Monoclinic ScAl6C2Te2 from first principles

This crystal was built from ScRh6C2Te2 (Pm; itself made from ScRh6P4 by substitution) by replacing Rh by Al.

PBEsol: plane-wave DFT, gave the structure

Computing times, on virtual CPUs of a shared Intel Xeon (Granite Rapids) server
Method | k-points | One run
PBEsol | 5×9×5 | 2.3 min on 1 CPU
r2SCAN | 5×9×5 | 2.4 min on 1 CPU
One run is the wall time to compute the 11-atom cell from scratch, at fixed geometry with those k-points, plus any analysis of its bands, orbitals and charges, which differs between methods.

An atom moved by 0.9 Å as the cell relaxed, so its bonds may not be those that it was built with. The cell's proportions changed by 46% as it relaxed. A machine-learned potential finds that this structure, once disturbed, distorts and gains at least 66 meV per atom. The density of states is a broadened average over interpolated bands, and can be 20% or more from the value at the Fermi level itself. The formation energy's elemental references include diamond-cubic C.

Formation energy (eV/atom): PBEsol gives −0.008
Volume per atom (Å³): PBEsol gives 18.09
Density of states within 0.4 eV of E_F (states/eV per atom): PBEsol gives 0.30

It has no band gap in PBEsol. The machine-learned potential MACE-MPA-0 has no result, as it relaxes the parent to another structure.

data_ScAl6C2Te2
_symmetry_space_group_name_H-M 'Pm'
_symmetry_Int_Tables_number 6
_cell_length_a 7.595
_cell_length_b 3.191
_cell_length_c 8.846
_cell_angle_alpha 90
_cell_angle_beta 111.82
_cell_angle_gamma 90
loop_
_atom_site_label
_atom_site_fract_x
_atom_site_fract_y
_atom_site_fract_z
C1 0.189 0 0.59
C2 0.8857 0.5 0.7754
Sc1 0.0068 0 0.9691
Al1 0.3861 0 0.8752
Al2 0.743 0 0.615
Al3 0.9247 0 0.4189
Al4 0.3356 0.5 0.5349
Al5 0.1036 0.5 0.7042
Al6 0.6361 0.5 0.8082
Te1 0.7935 0.5 0.1509
Te2 0.3292 0.5 0.225